Relaxed structures from a DFT study of GaAs (F-43m) with Zn on 6.25% of the Ga sites (1.4×10²¹ cm⁻³); periodic array of neutral dopants, at the undoped r2SCAN lattice

They can include metastable forms, forms that only their symmetry keeps from distorting, and reference structures, such as a clean host or a free molecule. Many lattices were held, and may come from another functional.

A doped cell (Ga15ZnAs16), relaxed in r2SCAN on the undoped crystal's lattice:
{"group": "I-43m", "cell": {"a": 11.336}, "sites": [["As", "8c", 0.1241, 0.1241, 0.1241], ["As", "24g", 0.1246, 0.1246, 0.6256], ["Ga", "6b", 0, 0, 0.5], ["Ga", "24g", 0.002, 0.2494, 0.2494], ["Zn", "2a", 0, 0, 0]]}
